Relaxed structures: Pb2O3

A uniaxial stress strained Pb2O3 along [100]. Positive strain is tensile. The atoms and the rest of the lattice relaxed, so that the only stress is the imposed one.

Pb2O3 (P21/c), relaxed in PBEsol (GPAW):
{"group": "P2_1/c", "cell": {"a": 7.557, "b": 5.651, "c": 7.807, "beta": 112.93}, "sites": [["O", "4e", 0.0693, 0.5657, 0.8609], ["O", "4e", 0.1914, 0.0919, 0.0505], ["O", "4e", 0.3709, 0.6269, 0.2673], ["Pb", "4e", 0.0893, 0.7458, 0.6172], ["Pb", "4e", 0.389, 0.2401, 0.3553]]}

Pb2O3 (P21/c), +1.2% uniaxial strain along [100], relaxed in PBEsol (GPAW):
{"group": "P2_1/c", "cell": {"a": 7.648, "b": 5.633, "c": 7.788, "beta": 113.04}, "sites": [["O", "4e", 0.069, 0.5651, 0.8609], ["O", "4e", 0.1895, 0.0928, 0.0496], ["O", "4e", 0.3704, 0.6279, 0.2665], ["Pb", "4e", 0.0901, 0.7458, 0.6178], ["Pb", "4e", 0.3881, 0.2402, 0.3542]]}

Pb2O3 (P21/c), +2.4% uniaxial strain along [100], relaxed in PBEsol (GPAW):
{"group": "P2_1/c", "cell": {"a": 7.739, "b": 5.616, "c": 7.772, "beta": 113.16}, "sites": [["O", "4e", 0.0686, 0.5646, 0.8611], ["O", "4e", 0.1878, 0.0936, 0.0489], ["O", "4e", 0.3698, 0.6288, 0.2657], ["Pb", "4e", 0.0907, 0.7459, 0.6184], ["Pb", "4e", 0.3873, 0.2404, 0.3531]]}

Pb2O3 (P21/c), +3.6% uniaxial strain along [100], relaxed in PBEsol (GPAW):
{"group": "P2_1/c", "cell": {"a": 7.829, "b": 5.599, "c": 7.757, "beta": 113.29}, "sites": [["O", "4e", 0.0683, 0.5641, 0.8612], ["O", "4e", 0.1861, 0.0943, 0.0483], ["O", "4e", 0.3692, 0.6296, 0.265], ["Pb", "4e", 0.0913, 0.7459, 0.6191], ["Pb", "4e", 0.3867, 0.2405, 0.3519]]}

Pb2O3 (P21/c), +3.6% uniaxial strain along [100], other dimensions held, relaxed in PBEsol (GPAW):
{"group": "P2_1/c", "cell": {"a": 7.829, "b": 5.651, "c": 7.851, "beta": 113.67}, "sites": [["O", "4e", 0.064, 0.5676, 0.8602], ["O", "4e", 0.187, 0.0914, 0.0504], ["O", "4e", 0.3681, 0.6301, 0.2616], ["Pb", "4e", 0.0884, 0.7457, 0.6185], ["Pb", "4e", 0.3879, 0.2431, 0.3464]]}
